Relaxed structures: GeTe

The outermost plane of Ge on both faces of a (11-20) film of GeTe was replaced by Cd, Sn or Pb. The film has 10 atoms in its cell. They relaxed, at the in-plane lattice that an earlier step gave it.

A (11-20) film of GeTe, about 10 Å thick, relaxed in PBEsol (VASP):
10
Lattice="5.9287 0.0092 0 -0.1086 4.2268 0 0 0 21.3205" pbc="T T F"
Te 5.678 2.236 6.534
Ge 3.023 2.193 6.716
Ge 5.842 0.1 8.45
Te 2.813 0.079 8.563
Ge 3.076 2.182 10.66
Te 5.707 2.236 10.66
Te 2.813 0.079 12.757
Ge 5.842 0.1 12.871
Ge 3.023 2.193 14.605
Te 5.678 2.236 14.787

A (11-20) film of GeTe, about 10 Å thick, with Cd for the outermost Ge, relaxed in PBEsol (VASP):
10
Lattice="5.9287 0.0092 0 -0.1086 4.2268 0 0 0 21.2258" pbc="T T F"
Te -0.046 2.223 6.33
Cd 3.062 2.202 6.729
Ge 5.825 0.09 8.354
Te 2.689 0.086 8.587
Ge 2.927 2.187 10.613
Te 5.651 2.23 10.613
Te 2.689 0.086 12.639
Ge 5.825 0.09 12.872
Cd 3.062 2.202 14.497
Te -0.046 2.223 14.896

A (11-20) film of GeTe, about 10 Å thick, with Sn for the outermost Ge, relaxed in PBEsol (VASP):
10
Lattice="5.9287 0.0092 0 -0.1086 4.2268 0 0 0 21.2258" pbc="T T F"
Sn 2.91 2.121 6.451
Te 5.772 2.309 6.47
Ge 5.823 0.147 8.41
Te 2.834 0.035 8.542
Ge 3.077 2.151 10.613
Te 5.739 2.263 10.613
Te 2.834 0.035 12.684
Ge 5.823 0.147 12.815
Sn 2.91 2.121 14.775
Te 5.772 2.309 14.756

A (11-20) film of GeTe, about 10 Å thick, with Pb for the outermost Ge, relaxed in PBEsol (VASP):
10
Lattice="5.9287 0.0092 0 -0.1086 4.2268 0 0 0 21.2258" pbc="T T F"
Pb 2.881 2.015 6.283
Te 5.794 2.391 6.537
Ge 5.831 0.211 8.466
Te 2.739 4.229 8.535
Ge 3.045 2.091 10.613
Te 5.741 2.306 10.613
Te 2.739 4.229 12.691
Ge 5.831 0.211 12.759
Te 5.794 2.391 14.689
Pb 2.881 2.015 14.943
